Relaxed structures from a DFT study of SnO2 (P42/mnm) with Mo on 3.12% of the Sn sites (8.6×10²⁰ cm⁻³); periodic array of neutral dopants, at the undoped r2SCAN lattice

They can include metastable forms, forms that only their symmetry keeps from distorting, and reference structures, such as a clean host or a free molecule. Many lattices were held, and may come from another functional.

A doped cell (1 Mo, 64 O and 31 Sn atoms, net moment 1.9 μB), relaxed in r2SCAN on the undoped crystal's lattice:
96
Lattice="9.5187 0 6.4018 0 9.5187 6.4018 -9.5187 0 6.4018" pbc="T T T"
Mo 0 0 0
O -0.916 0.916 1.581
Sn -4.759 0 3.201
Sn 0 0 3.198
Sn 4.759 0 3.201
O -3.303 1.454 3.202
O 1.455 1.455 3.201
O -1.454 3.303 3.202
Sn 0 4.759 3.201
O -5.692 0.918 4.805
O -0.925 0.925 4.802
O 3.834 0.924 4.8
Sn -2.379 2.379 4.802
Sn 2.38 2.38 4.801
O 0.924 3.834 4.8
O -0.918 5.692 4.805
Sn 0 0 6.402
Sn 4.758 0.004 6.402
O -8.101 1.418 6.402
O -3.307 1.455 6.402
O 1.456 1.456 6.402
O 6.208 1.462 6.402
O -6.225 3.294 6.402
O -1.455 3.307 6.402
O 3.304 3.304 6.402
Sn -4.759 4.759 6.402
Sn 0.004 4.758 6.402
Sn 4.759 4.759 6.402
O -3.294 6.225 6.402
O 1.462 6.208 6.402
O -1.418 8.101 6.402
O -5.692 0.918 7.998
O -0.925 0.925 8.002
O 3.834 0.924 8.004
Sn -7.145 2.374 8.003
Sn -2.379 2.379 8.001
Sn 2.38 2.38 8.002
Sn 7.143 2.376 8.001
O -3.836 3.836 8
O 0.924 3.834 8.004
O 5.685 3.834 8.003
O -5.683 5.683 8
O -0.918 5.692 7.998
O 3.834 5.685 8.003
Sn -2.374 7.145 8.003
Sn 2.376 7.143 8.001
O 0.916 8.602 7.983
Sn 0 0 9.606
O -3.303 1.454 9.602
O 1.455 1.455 9.603
O -6.216 3.303 9.6
O -1.454 3.303 9.602
O 3.303 3.303 9.605
Sn -4.759 4.759 9.604
Sn 0 4.759 9.603
Sn 4.759 4.759 9.602
O -3.303 6.216 9.6
O 1.454 6.215 9.603
O 6.216 6.216 9.605
O -1.455 8.064 9.602
O 3.303 8.064 9.603
O -0.916 0.916 11.223
Sn -2.376 2.376 11.205
Sn 2.374 2.374 11.202
O -3.834 3.834 11.202
O 0.918 3.827 11.207
O 5.683 3.836 11.205
O -5.685 5.685 11.202
O -0.924 5.684 11.202
O 3.836 5.683 11.205
Sn -7.143 7.143 11.205
Sn -2.38 7.139 11.203
Sn 2.379 7.14 11.204
Sn 7.145 7.145 11.202
O -3.834 8.595 11.202
O 0.925 8.594 11.203
O 5.692 8.6 11.207
O -1.462 3.31 12.804
Sn -0.004 4.761 12.804
O -3.304 6.215 12.804
O 1.455 6.212 12.804
O -6.208 8.057 12.804
O -1.456 8.063 12.804
O 3.307 8.064 12.804
Sn -4.758 9.515 12.804
O 0.918 3.827 14.4
O -0.924 5.684 14.406
Sn -2.38 7.139 14.404
Sn 2.379 7.14 14.403
O -3.834 8.595 14.406
O 0.925 8.594 14.404
O 5.692 8.6 14.4
O 1.454 6.215 16.004
O -1.455 8.064 16.005
O 3.303 8.064 16.004
O 0.916 8.602 17.625
